Relaxed structures: Y2CuGe6

In Y2CuGe6, every Cu atom was replaced by Ni, Pd or Ag. Each began in the structure of Y2CuGe6, and the atoms and the lattice relaxed within its symmetry.

Y2NiGe6 (Amm2), relaxed in r2SCAN (VASP):
{"group": "Amm2", "cell": {"a": 4.04, "b": 3.98, "c": 21.379}, "sites": [["Ge", "2a", 0, 0, 0.2718], ["Ge", "2a", 0, 0, 0.3871], ["Ge", "2b", 0.5, 0, 0.1226], ["Ge", "2b", 0.5, 0, 0.55], ["Ge", "2b", 0.5, 0, 0.7707], ["Ge", "2b", 0.5, 0, 0.8867], ["Ni", "2b", 0.5, 0, 0.443], ["Y", "2a", 0, 0, 0.0003], ["Y", "2a", 0, 0, 0.6667]]}

Y2NiGe6 (Amm2), relaxed in PBEsol (GPAW):
{"group": "Amm2", "cell": {"a": 4.002, "b": 3.959, "c": 21.183}, "sites": [["Ge", "2a", 0, 0, 0.2699], ["Ge", "2a", 0, 0, 0.3867], ["Ge", "2b", 0.5, 0, 0.1258], ["Ge", "2b", 0.5, 0, 0.5512], ["Ge", "2b", 0.5, 0, 0.7689], ["Ge", "2b", 0.5, 0, 0.8863], ["Ni", "2b", 0.5, 0, 0.4437], ["Y", "2a", 0, 0, 0.001], ["Y", "2a", 0, 0, 0.6654]]}

Y2PdGe6 (Amm2), unstable to distortion according to a learned potential, relaxed in r2SCAN (VASP):
{"group": "Amm2", "cell": {"a": 4.092, "b": 4.013, "c": 21.915}, "sites": [["Ge", "2a", 0, 0, 0.6181], ["Ge", "2a", 0, 0, 0.7306], ["Ge", "2b", 0.5, 0, 0.1196], ["Ge", "2b", 0.5, 0, 0.2323], ["Ge", "2b", 0.5, 0, 0.4437], ["Ge", "2b", 0.5, 0, 0.874], ["Pd", "2b", 0.5, 0, 0.5539], ["Y", "2a", 0, 0, 0.3327], ["Y", "2a", 0, 0, 0.9962]]}

Y2PdGe6 (Amm2), unstable to distortion according to a learned potential, relaxed in PBEsol (GPAW):
{"group": "Amm2", "cell": {"a": 4.052, "b": 3.989, "c": 21.715}, "sites": [["Ge", "2a", 0, 0, 0.2676], ["Ge", "2a", 0, 0, 0.3815], ["Ge", "2b", 0.5, 0, 0.1291], ["Ge", "2b", 0.5, 0, 0.5572], ["Ge", "2b", 0.5, 0, 0.766], ["Ge", "2b", 0.5, 0, 0.8801], ["Pd", "2b", 0.5, 0, 0.4467], ["Y", "2a", 0, 0, 0.0047], ["Y", "2a", 0, 0, 0.6661]]}

Y2AgGe6 (Amm2), unstable to distortion according to a learned potential, relaxed in PBEsol (GPAW):
{"group": "Amm2", "cell": {"a": 4.063, "b": 4.014, "c": 21.941}, "sites": [["Ag", "2b", 0.5, 0, 0.5515], ["Ge", "2a", 0, 0, 0.6224], ["Ge", "2a", 0, 0, 0.7356], ["Ge", "2b", 0.5, 0, 0.1234], ["Ge", "2b", 0.5, 0, 0.2367], ["Ge", "2b", 0.5, 0, 0.44], ["Ge", "2b", 0.5, 0, 0.8694], ["Y", "2a", 0, 0, 0.3345], ["Y", "2a", 0, 0, 0.9877]]}

Y2AgGe6 (Amm2), held on the lattice of Y2CuGe6, relaxed in r2SCAN (VASP):
{"group": "Amm2", "cell": {"a": 4.091, "b": 4.004, "c": 21.334}, "sites": [["Ag", "2b", 0.5, 0, 0.4479], ["Ge", "2a", 0, 0, 0.2655], ["Ge", "2a", 0, 0, 0.3788], ["Ge", "2b", 0.5, 0, 0.1299], ["Ge", "2b", 0.5, 0, 0.5605], ["Ge", "2b", 0.5, 0, 0.7638], ["Ge", "2b", 0.5, 0, 0.8773], ["Y", "2a", 0, 0, 0.0092], ["Y", "2a", 0, 0, 0.6658]]}

Y2AgGe6 (Amm2), held on the lattice of Y2CuGe6, relaxed in PBEsol (GPAW):
{"group": "Amm2", "cell": {"a": 4.043, "b": 3.984, "c": 21.168}, "sites": [["Ag", "2b", 0.5, 0, 0.5516], ["Ge", "2a", 0, 0, 0.6216], ["Ge", "2a", 0, 0, 0.7365], ["Ge", "2b", 0.5, 0, 0.1228], ["Ge", "2b", 0.5, 0, 0.2377], ["Ge", "2b", 0.5, 0, 0.4388], ["Ge", "2b", 0.5, 0, 0.867], ["Y", "2a", 0, 0, 0.3352], ["Y", "2a", 0, 0, 0.9898]]}
